Relaxed structures: MgPtIn4

Films of MgPtIn4 with (100) faces were cut to different thicknesses. Each has the bulk's composition, and bare surfaces. Indices refer to the conventional cell of the ordered crystal (I4/mcm). The in-plane lattice was held at the bulk's, and all atoms relaxed.

The (100) surface of MgPtIn4 (I4/mcm), 3.4 Å film, relaxed in PBEsol:
12
Lattice="11.0027 0 0 0 6.8785 0 0 0 15.1126" pbc="T T F"
In 3.913 1.177 6.579
In 7.089 1.177 6.579
In 1.588 5.702 6.579
In 9.415 5.702 6.579
Mg 0 3.439 7.556
Pt 2.751 3.439 7.556
Mg 5.501 3.439 7.556
Pt 8.252 3.439 7.556
In 1.588 1.177 8.533
In 9.415 1.177 8.533
In 3.913 5.702 8.533
In 7.089 5.702 8.533

The (100) surface of MgPtIn4 (I4/mcm), 6.9 Å film, relaxed in PBEsol:
24
Lattice="11.0027 0 0 0 6.8785 0 0 0 18.5518" pbc="T T F"
In 3.786 1.153 6.579
In 7.216 1.153 6.579
In 1.715 5.726 6.579
In 9.288 5.726 6.579
Mg 0 3.403 7.318
Mg 5.501 3.476 7.318
Pt 2.751 3.439 7.797
Pt 8.252 3.439 7.797
In 1.431 1.152 8.642
In 9.572 1.152 8.642
In 4.07 5.726 8.642
In 6.932 5.726 8.642
In 4.07 2.287 9.909
In 6.932 2.287 9.909
In 1.431 4.591 9.909
In 9.572 4.591 9.909
Pt 2.751 0 10.755
Pt 8.252 0 10.755
Mg 5.501 0.036 11.234
Mg 0 6.842 11.234
In 1.715 2.286 11.973
In 9.288 2.286 11.973
In 3.786 4.592 11.973
In 7.216 4.592 11.973

The (100) surface of MgPtIn4 (I4/mcm), 10.3 Å film, relaxed in PBEsol:
36
Lattice="11.0027 0 0 0 6.8785 0 0 0 21.9911" pbc="T T F"
In 3.718 1.202 6.5
In 7.285 1.202 6.5
In 1.783 5.677 6.5
In 9.219 5.677 6.5
Mg 0 3.386 7.344
Mg 5.501 3.493 7.344
Pt 2.751 3.439 7.776
Pt 8.252 3.439 7.776
In 1.493 1.091 8.661
In 9.51 1.091 8.661
In 4.008 5.788 8.661
In 6.994 5.788 8.661
In 4.017 2.36 9.97
In 6.986 2.36 9.97
In 1.484 4.519 9.97
In 9.518 4.519 9.97
Mg 0 0 10.996
Pt 2.751 0 10.996
Mg 5.501 0 10.996
Pt 8.252 0 10.996
In 1.484 2.36 12.021
In 9.518 2.36 12.021
In 4.017 4.519 12.021
In 6.986 4.519 12.021
In 4.008 1.091 13.33
In 6.994 1.091 13.33
In 1.493 5.788 13.33
In 9.51 5.788 13.33
Pt 2.751 3.439 14.216
Pt 8.252 3.439 14.216
Mg 5.501 3.386 14.647
Mg 0 3.493 14.647
In 1.783 1.202 15.491
In 9.219 1.202 15.491
In 3.718 5.677 15.491
In 7.285 5.677 15.491
